TaNb2Si3C6 (P3m1)

TaNb2Si3C6 was derived from TaTi2Si3C6 (P3m1; itself made from SiC by substitution) by replacing Ti by Nb.

Method
Structure relaxed by PBEsol in the program Quantum ESPRESSO. Relaxed separately: the machine-learned potential PET-MAD-S 1.6.

Computing times, on virtual CPUs of a shared server
Method | k-points | One run
PBEsol (Quantum ESPRESSO) | 12×12×2 | 93 s on 8 CPUs
r2SCAN (VASP) | 12×12×2 | not given
PET-MAD-S 1.6 | n/a | under 1 s on 1 CPU
One run is the wall time to compute the 12-atom cell from scratch, at fixed geometry with those k-points, plus any analysis of its bands, orbitals and charges, which differs between methods.

The density of states is a broadened average over interpolated bands, and can be 20% or more from the value at the Fermi level itself. The formation energy's elemental references include diamond-cubic C.

Properties
Property | Method and value
Formation energy (eV/atom) | PBEsol gives −0.007, PET-MAD-S 1.6 gives −0.126
Volume per atom (Å³) | PBEsol gives 12.11, PET-MAD-S 1.6 gives 12.26
Bulk modulus (GPa) | PET-MAD-S 1.6 gives 207
Density of states within 0.4 eV of E_F (states/eV per atom) | PBEsol gives 0.28

It has no band gap in PBEsol.

Stability
At 0 K, PET-MAD-S 1.6 finds no imaginary vibration in a supercell of 48 atoms.

Structure
The crystal is trigonal (P3m1). Its primitive cell in extended XYZ format, in Å:
12
Lattice="3.2066 0 0 -1.6033 -2.777 0 0 0 -16.3209" pbc="T T T"
C 0 0 -16.184
C 1.603 -0.926 -13.692
C 0 -1.851 -11.224
C 0 0 -8.274
C 1.603 -0.926 -5.29
C 0 -1.851 -2.341
Si 0 0 -14.277
Si 1.603 -0.926 -11.776
Si 0 -1.851 -0.451
Nb 0 -1.851 -9.068
Nb 0 0 -6.169
Ta 1.603 -0.926 -3.26